Crystal record: Sr2MgO2ClBr (I4mm)

This crystal was derived from Sr2ZnO2ClBr (I4mm) by replacing Zn by Mg.

The geometry is from r2SCAN (our DFT code, 500 eV cutoff) under symmetry constraints. Single-point runs followed with the hybrid HSE06 (VASP) and RPA@r2SCAN (VASP). Values from PBEsol (our DFT code) follow a separate relaxation.

Computing times, on virtual CPUs of a shared AMD EPYC server
Method | k-points | One run
r2SCAN (our DFT code) | 6×6×6 | 37 s on 1 CPU
PBEsol (our DFT code) | 6×6×6 | 23 s on 1 CPU
MS1 (VASP) | 6×6×6 | not given
DD-PBE0 (our DFT code) | 3×3×3 | 32 s on 1 CPU
HSE06 (VASP) | 4×4×4 | not given
RPA@r2SCAN (VASP) | n/a | not given
One run is the wall time to compute the 7-atom cell from scratch, at fixed geometry with those k-points, plus any analysis of its bands, orbitals and charges, which differs between methods. One run of DD-PBE0 (our DFT code) leaves out the run for its permittivity. Semilocal runs correct the energies, forces and stresses of HSE06 (VASP) for a coarse k-mesh, and a single run's time leaves them out. The RPA's time for a cell covers about twenty starts of its program, on the primitive cell and several k-meshes, which count as one run.

The formation energy's elemental references include the Br2 molecule. The RPA's numerical error is about 5 meV per atom in a crystal with a clear gap and 15 in one without, or at times three times that, so it doesn't resolve smaller differences. The HSE06 k-mesh is coarse, which can put its gap about 0.05 eV off.

{"space_group": "I4mm (No. 107)", "abc_angstrom": [4.087, 4.087, 16.033], "angles": [90, 90, 90], "sites": [["O", "4b", 0, 0.5, 0.4005], ["Cl", "2a", 0, 0, 0.2322], ["Mg", "2a", 0, 0, 0.3979], ["Br", "2a", 0, 0, 0.5847], ["Sr", "2a", 0, 0, 0.999], ["Sr", "2a", 0, 0, 0.7981]]}

Property | Method and value
Band gap (eV) | r2SCAN gives 4.48, HSE06 gives 5.32, PBEsol gives 3.89
Formation energy (eV/atom) | r2SCAN gives −2.847, PBEsol gives −2.635, RPA@r2SCAN gives −2.887
Volume per atom (Å³) | r2SCAN gives 19.12, PBEsol gives 18.59
Mean static permittivity | r2SCAN gives 9.3, PBEsol gives 10.2
Bulk modulus (GPa) | PBEsol gives 49
Harmonic-mean electron mass (m_e) | r2SCAN gives 0.521, HSE06 gives 0.333
Harmonic-mean hole mass (m_e) | r2SCAN gives 1.65, HSE06 gives 1.56, PBEsol gives 1.63

In r2SCAN the gap is indirect; the valence edge is mainly O p; the conduction edge is mainly Sr d.

At 0 K, r2SCAN finds no imaginary vibration at the zone centre.